Crystal record: H8Ni3P2O12 (P21/c)

H8Ni3P2O12 was built from H8Fe3P2O12 (P21/c) by replacing Fe by Ni.

Structure relaxed by HSE06 in our DFT code. Relaxed separately: r2SCAN (our DFT code).

Computing times, on virtual CPUs of a shared AMD EPYC server
Method | k-points | One run
HSE06 (our DFT code) | 2×4×2 | 3.5 min on 6 CPUs
r2SCAN (our DFT code) | 3×5×2 | 2.4 min on 2 CPUs
r2SCAN+rVV10 (our DFT code) | 3×5×2 | 76 s on 2 CPUs
TPSSh (VASP) | 2×3×1 | not given
PBEsol+DMFT (w2dynamics) | 8×4×4 | not given
One run is the wall time to compute the 50-atom cell from scratch, at fixed geometry with those k-points, plus any analysis of its bands, orbitals and charges, which differs between methods. Semilocal runs correct the energies, forces and stresses of HSE06 (our DFT code) for a coarse k-mesh, and a single run's time leaves them out. DMFT's k-points and times are for primitive cells, which can have fewer atoms, and one run covers its bands and all the iterations of its loop.

The formation energy's elemental references include orthorhombic P. The HSE06 k-mesh is coarse, which can put its gap about 0.05 eV off. Bulk H8Ni3P2O12 was computed with parallel spins. At its relaxed geometry under PBEsol, the lower of two antiparallel starts ends within 15 meV per magnetic atom, so the true order is left open.

The crystal is monoclinic, P21/c (No. 14), with a = 8.959 Å, b = 4.568 Å, c = 10.455 Å, β = 102.0°. Its sites are H 4e (0.065, 0.569, 0.1416), 4e (0.090, 0.799, 0.2572), 4e (0.386, 0.436, 0.3219), 4e (0.553, 0.212, 0.0977); O 4e (0.202, 0.218, 0.0373), 4e (0.092, 0.844, 0.4035), 4e (0.287, 0.154, 0.3287), 4e (0.365, 0.663, 0.0286), 4e (0.106, 0.766, 0.1657), 4e (0.548, 0.113, 0.1810); P 4e (0.239, 0.030, 0.4508); Ni 2a (0, 0, 0), 4e (0.669, 0.425, 0.3268).

Property | HSE06 | r2SCAN
Band gap (eV) | 5.23 | 2.90
Formation energy (eV/atom) | −1.579 | −1.509
Spin moment per atom (μB) | 0.24 | 0.24
Volume per atom (Å³) | 8.37 | 8.23

PBEsol+SOC in the program VASP disagrees on the band gap, giving 1.03 eV. PBEsol in our DFT code disagrees on the band gap, giving 1.28 eV. Dynamical mean-field theory (PBEsol+DMFT in w2dynamics; U = 8.9 eV and J = 0.93 eV on Ni d; a static U of 8 eV on O p and 2 eV on P p) describes the paramagnet at 600 K. Such results depend on U and J, and a gap is typically 0.6 eV off. The paramagnet is an insulator, whose states are 59% Ni d just below the gap and 93% just above. It has a gap of about 5.7 eV and unscreened d moments of up to 1.9 μB.

At 0 K, HSE06 finds no imaginary vibration at the zone centre, though the machine-learned potential CHGNet 0.3.0 finds it unstable against strain.